Relaxed structures: LaLuAl2O6

In LaLuAl2O6 at 1.5 GPa, every Lu atom was replaced by Sc, Ti, Y or Bi. Each began in the structure of LaLuAl2O6, and the atoms and the lattice relaxed at 1.5 GPa within its symmetry.

LaLuAl2O6 (I-42m), at 1.5 GPa, relaxed in r2SCAN (our DFT code):
{"group": "I-42m", "cell": {"a": 5.243, "c": 7.516}, "sites": [["Al", "4d", 0, 0.5, 0.25], ["La", "2b", 0, 0, 0.5], ["Lu", "2a", 0, 0, 0], ["O", "4c", 0, 0.5, 0], ["O", "8i", 0.1972, 0.1972, 0.7661]]}

LaLuAl2O6 (I-42m), at 1.5 GPa, relaxed in PBE+U (VASP):
{"group": "I-42m", "cell": {"a": 5.289, "c": 7.568}, "sites": [["Al", "4d", 0, 0.5, 0.25], ["La", "2b", 0, 0, 0.5], ["Lu", "2a", 0, 0, 0], ["O", "4c", 0, 0.5, 0], ["O", "8i", 0.1962, 0.1962, 0.7651]]}

LaScAl2O6 (I-42m), at 1.5 GPa, relaxed in r2SCAN (our DFT code):
{"group": "I-42m", "cell": {"a": 5.214, "c": 7.44}, "sites": [["Al", "4d", 0, 0.5, 0.25], ["La", "2b", 0, 0, 0.5], ["O", "4c", 0, 0.5, 0], ["O", "8i", 0.1879, 0.1879, 0.7745], ["Sc", "2a", 0, 0, 0]]}

LaScAl2O6 (I-42m), at 1.5 GPa, relaxed in PBE+U (VASP):
{"group": "I-42m", "cell": {"a": 5.258, "c": 7.481}, "sites": [["Al", "4d", 0, 0.5, 0.25], ["La", "2b", 0, 0, 0.5], ["O", "4c", 0, 0.5, 0], ["O", "8i", 0.1867, 0.1867, 0.7742], ["Sc", "2a", 0, 0, 0]]}

LaTiAl2O6 (I-42m), at 1.5 GPa, spin-polarized, relaxed in r2SCAN (our DFT code):
{"group": "I-42m", "cell": {"a": 5.167, "c": 7.481}, "sites": [["Al", "4d", 0, 0.5, 0.25], ["La", "2b", 0, 0, 0.5], ["O", "4c", 0, 0.5, 0], ["O", "8i", 0.1808, 0.1808, 0.7779], ["Ti", "2a", 0, 0, 0]]}

LaTiAl2O6 (I-42m), at 1.5 GPa, spin-polarized, relaxed in PBE+U (VASP):
{"group": "I-42m", "cell": {"a": 5.22, "c": 7.536}, "sites": [["Al", "4d", 0, 0.5, 0.25], ["La", "2b", 0, 0, 0.5], ["O", "4c", 0, 0.5, 0], ["O", "8i", 0.1814, 0.1814, 0.7759], ["Ti", "2a", 0, 0, 0]]}

LaYAl2O6 (I-42m), at 1.5 GPa, relaxed in r2SCAN (our DFT code):
{"group": "I-42m", "cell": {"a": 5.262, "c": 7.539}, "sites": [["Al", "4d", 0, 0.5, 0.25], ["La", "2b", 0, 0, 0.5], ["O", "4c", 0, 0.5, 0], ["O", "8i", 0.2024, 0.2024, 0.7616], ["Y", "2a", 0, 0, 0]]}

LaYAl2O6 (I-42m), at 1.5 GPa, relaxed in PBE+U (VASP):
{"group": "I-42m", "cell": {"a": 5.302, "c": 7.586}, "sites": [["Al", "4d", 0, 0.5, 0.25], ["La", "2b", 0, 0, 0.5], ["O", "4c", 0, 0.5, 0], ["O", "8i", 0.1995, 0.1995, 0.7618], ["Y", "2a", 0, 0, 0]]}

LaBiAl2O6 (I-42m), at 1.5 GPa, relaxed in r2SCAN (our DFT code):
{"group": "I-42m", "cell": {"a": 5.314, "c": 7.603}, "sites": [["Al", "4d", 0, 0.5, 0.25], ["Bi", "2a", 0, 0, 0], ["La", "2b", 0, 0, 0.5], ["O", "4c", 0, 0.5, 0], ["O", "8i", 0.2126, 0.2126, 0.7547]]}

LaBiAl2O6 (I-42m), at 1.5 GPa, relaxed in PBE+U (VASP):
{"group": "I-42m", "cell": {"a": 5.355, "c": 7.665}, "sites": [["Al", "4d", 0, 0.5, 0.25], ["Bi", "2a", 0, 0, 0], ["La", "2b", 0, 0, 0.5], ["O", "4c", 0, 0.5, 0], ["O", "8i", 0.2103, 0.2103, 0.7536]]}
